Computed properties of MgCdSn2Se4 (Cmmm)

This crystal was modelled from MgCdSn2O4 (Amm2; itself made from SnO by substitution) by replacing O by Se.

The geometry is from PBE (VASP, 520 eV cutoff) under symmetry constraints. Values from the machine-learned potential MACE-MPA-0 follow a separate relaxation.

Computing times, on virtual CPUs of a shared server
Method | k-points | One run
PBE (VASP) | 10×6×6 | 3.4 min on 2 CPUs
MACE-MPA-0 | n/a | under 1 s on 1 CPU
One run is the wall time to compute the 8-atom cell from scratch, at fixed geometry with those k-points, plus any analysis of its bands, orbitals and charges, which differs between methods.

An atom moved by 1.2 Å as the cell relaxed, so its bonds may not be those that it was built with. The cell's proportions changed by 31% as it relaxed. The density of states is a broadened average over interpolated bands, and can be 20% or more from the value at the Fermi level itself.

Formation energy (eV/atom): PBE gives −0.598, MACE-MPA-0 gives −0.607
Volume per atom (Å³): PBE gives 25.19, MACE-MPA-0 gives 25.21
Density of states at E_F (states/eV per atom): PBE gives 0.15

It has no band gap in PBE, and the states at the Fermi level are mainly Se p and Sn s.

At 0 K, MACE-MPA-0 finds a vibration that is very soft or unstable.

The crystal is orthorhombic (Cmmm). Its primitive cell in extended XYZ format, in Å:
8
Lattice="4.1459 0 0 0 5.8594 4.1475 0 -5.8594 4.1475" pbc="T T T"
Se 2.073 3.003 5.184
Se 0 0 7.323
Se 2.073 -3.003 5.184
Se 0 0 3.045
Mg 2.073 0 1.037
Cd 2.073 0 5.184
Sn 0 -2.93 3.111
Sn 0 2.93 3.111